Relaxed structures: ZnTe

One point defect at a time was put into ZnTe: Te vacancy; Zn vacancy. The perfect cell has 24 atoms. Its lattice was held, and the atoms relaxed.

ZnTe (P6222), relaxed in PBEsol (GPAW):
{"group": "P6_222", "cell": {"a": 4.255, "c": 9.549}, "sites": [["Te", "3d", 0, 0.5, "1/6"], ["Zn", "3c", 0, 0.5, "2/3"]]}

A neutral Te vacancy in ZnTe (P6222), 24-atom cell, relaxed in PBEsol (GPAW):
23
Lattice="8.5107 0 0 -4.2553 7.3705 0 0 0 9.5493" pbc="T T T"
Zn 1.147 1.579 0.001
Zn 3.405 5.289 0.06
Zn -0.867 5.533 0.08
Te 2.139 7.176 1.576
Te 4.294 3.396 1.696
Te 0.224 3.487 1.727
Te -2.01 7.277 1.661
Zn 6.725 2.173 2.708
Zn 5.271 5.481 3.115
Zn 1.04 5.495 3.312
Zn 2.355 2.277 3.37
Te 3.236 5.383 4.793
Te -1.116 5.605 4.779
Te 5.543 1.848 4.98
Zn 2.918 0.898 5.248
Zn 2.31 7.261 6.399
Zn 4.35 3.692 6.539
Zn -0.896 4.097 6.931
Te 3.163 1.714 7.813
Te -0.966 1.728 8.038
Te 1.219 5.394 8
Te -3.067 5.6 7.966
Zn 5.25 1.503 9.415

A neutral Zn vacancy in ZnTe (P6222), 24-atom cell, relaxed in PBEsol (GPAW):
{"group": "C222", "cell": {"a": 8.511, "b": 14.741, "c": 9.549}, "sites": [["Te", "2c", 0, 0.5, 0.5], ["Te", "2d", 0, 0, 0.5], ["Te", "4k", 0.25, 0.25, 0.497], ["Te", "8l", 0.1239, 0.1282, 0.165], ["Te", "8l", 0.1261, 0.3851, 0.8398], ["Zn", "2a", 0, 0, 0], ["Zn", "4k", 0.25, 0.25, 0.9821], ["Zn", "8l", 0.1188, 0.3733, 0.3273], ["Zn", "8l", 0.1312, 0.1251, 0.6692]]}
